LiV4Cr3O12 (P1)

The starting structure is that of NaV4Mn3O12 (R-3), with Mn replaced by Cr, and Na replaced by Li.

VASP relaxed the atoms and the lattice in PBE+U, with PBE PAW potentials (Li_sv, O, V_pv, Cr_pv), a 520 eV cutoff, Gaussian smearing of 0.05 eV, U = 3.25 eV on V d, U = 3.7 eV on Cr d and 4×4×4 k-points along the computed cell's own vectors. r2SCAN was run once at that geometry, with no U, from the same starting spins. Its potential for Cr has the 3p shell in the core. The spins are collinear and spin–orbit coupling is left out, so no moment has an orbital part. An atom's moment is the part within a sphere round it, so the atoms' moments needn't add up to the cell's. In a test, such moments on V to Ni lay typically 0.2 to 0.4 μB from measured ordered moments. In a test, a search of spin orders like the one below ended with antiparallel spins for three in four known antiferromagnets, and with parallel ones for seven in eight ferromagnets.

Computing times, on virtual CPUs of a shared Intel Xeon server
Method | k-points | Work | Runs | Total CPU time
PBE+U (VASP) | 4×4×4 | 1 cell of 20 atoms, relaxed | 29 | 24 h
r2SCAN (VASP) | 4×4×4 | 1 cell of 20 atoms, fixed geometry | 1 | 84 min
A total includes any relaxation, mostly from another method's geometry, and further runs for band edges, spin states, other properties or references, whose cells and meshes can differ.

The PBE+U formation energy is against the pure elements, each relaxed by the same method but with no U on V or Cr. It includes the fitted corrections of Wang et al. (2021) that the Materials Project uses: −0.687 eV for each O, −1.700 eV for each V and −1.999 eV for each Cr. In a test on known compounds, such values lay typically 0.05 eV per atom from measured enthalpies, and over 0.18 in one case of ten. It doesn't show whether the crystal is stable against other compounds.

The crystal is triclinic (P1). Its 20-atom cell in POSCAR format:
LiV4Cr3O12
1.0
5.251 3.198 2.2361
-5.0687 2.967 2.1163
-0.1089 -6.1896 2.211
Li O V Cr
1 12 4 3
Direct
0.0935 0.0422 0.1289
0.3272 0.505 0.1954
0.2685 0.1085 0.7964
0.713 0.8604 0.1809
0.6333 0.4298 0.7644
0.1645 0.2919 0.4501
0.774 0.3467 0.1326
0.2258 0.6473 0.8712
0.8219 0.6964 0.541
0.4566 0.1698 0.2797
0.1319 0.8174 0.3076
0.8651 0.2133 0.6392
0.5324 0.8391 0.7014
0.5001 0.5195 0.5005
0.9987 0.4962 0.0048
0.4965 0.9933 0.9948
0.9933 0.9905 0.4929
0.4903 0.4851 0.9903
0.9795 0.4728 0.5094
0.5045 0.0396 0.5123

Spin moments in μB, in the same order of atoms:
PBE+U: 0.00 −0.07 −0.06 −0.06 −0.08 −0.02 −0.07 −0.09 −0.04 −0.04 −0.05 −0.09 −0.04 1.11 1.92 1.83 1.14 3.04 3.03 3.03
r2SCAN: 0.00 −0.08 −0.06 −0.06 −0.08 −0.01 −0.07 −0.08 −0.05 −0.03 −0.06 −0.08 −0.05 1.20 1.87 1.64 1.25 3.04 3.01 3.01

Property | Method and value
Net spin moment of the 20-atom cell | PBE+U gives 15.00 μB, r2SCAN gives 15.00 μB
Formation energy | PBE+U gives −2.304 eV/atom
Volume | PBE+U gives 10.46 Å³ per atom

In PBE+U the state given has parallel spins, and a gap at the computed k-points. Its spins started with sizes of 3 μB on V and 4 μB on Cr. The crystal was first relaxed from a start with parallel spins, and two other patterns of signs were then tried at that geometry. The first state was taken further. The nearest other had antiparallel spins that don't cancel, with a net moment of 2.31 μB for this cell, and lay 21 meV per atom of Cr or V above it. An order that wasn't tried may lie lower. While the symmetry was kept, the lowest of these states had partly filled d levels and no gap. So it was relaxed again with no symmetry, which lets the d orbitals fill otherwise. That lowered it by 56 meV per atom, and gave the structure and values here. The orders weren't compared again. Any distortions of under 0.02 Å were then averaged out. The crystal started in the space group R-3 and ended in P1. That change may belong to this one state at 0 K, and need not be seen in a sample.